Orthorhombic Al3GaC2O2 from first principles

This crystal was derived from Al2CO (P-4m2) by replacing 25% of the Al by Ga in an ordered pattern.

Structure relaxed by HSE06 in our DFT code. Also run on that structure: RPA@r2SCAN (VASP). Relaxed separately: r2SCAN (our DFT code).

Computing times, on virtual CPUs of a shared AMD EPYC server
Method | k-points | One run
HSE06 (our DFT code) | 6×6×6 | 48 s on 2 CPUs
r2SCAN (our DFT code) | 6×6×6 | 28 s on 1 CPU
MS2 (GPAW) | 6×6×6 | not given
SCAN+rVV10 (VASP) | 6×6×6 | not given
HISS (our DFT code) | 4×4×4 | 45 s on 1 CPU
RPA@r2SCAN (VASP) | n/a | not given
One run is the wall time to compute the 8-atom cell from scratch, at fixed geometry with those k-points, plus any analysis of its bands, orbitals and charges, which differs between methods. Semilocal runs correct the energies, forces and stresses of HISS (our DFT code) for a coarse k-mesh, and a single run's time leaves them out. The RPA's time for a cell covers about twenty starts of its program, on the primitive cell and several k-meshes, which count as one run.

The formation energy's elemental references include diamond-cubic C. The RPA's numerical error is about 5 meV per atom in a crystal with a clear gap and 15 in one without, or at times three times that, so it doesn't resolve smaller differences.

The crystal is orthorhombic (Fmm2). Its primitive cell in extended XYZ format, in Å:
8
Lattice="-3.312 3.2807 0 -3.312 -3.2807 0 3.312 0 4.1896" pbc="T T T"
C 0 3.229 4.178
C 0 0.052 4.178
O -1.562 -1.64 2.156
O -1.75 1.64 2.156
Ga -3.312 -1.64 0.871
Al -3.312 1.64 1.06
Al 1.656 0 3.175
Al -1.656 0 3.175

Al has 2 C at 1.92 to 1.94 and 2 O at 1.91 to 1.93 Å; Ga has 2 C at 1.91 and 2 O at 2.17 Å.

Method | Band gap (eV) | Formation energy (eV/atom) | Volume per atom (Å³) | Harmonic-mean electron mass (m_e)
HSE06 | 1.95 | −1.167 | 11.38 | n/a
r2SCAN | 1.42 | −1.276 | 11.42 | 0.283
RPA@r2SCAN | n/a | −1.324 | n/a | n/a

In HSE06 the gap is indirect. The hybrid HISS in our DFT code disagrees on the band gap, giving 2.53 eV. The cohesive energies that follow leave out zero-point motion and spin-orbit coupling. Auxiliary-field quantum Monte Carlo (AFQMC, in our DFT code with VASP) gives a cohesive energy of 5.55 ± 0.07 eV/atom at the HSE06 geometry, while PBEsol gives 5.83, r2SCAN gives 5.55, Hartree-Fock gives 3.74 and the RPA on Hartree-Fock's orbitals gives 5.20.

At 0 K, HSE06 finds no imaginary vibration at the zone centre. Its HSE06 energy of mixing from Al2CO and Ga2CO in the P-4m2 structure is −13 meV/atom. In RPA@r2SCAN (VASP), at the HSE06 geometry, this crystal's energy of mixing from Al2CO and Ga2CO in the P-4m2 structure is −10.5 meV/atom.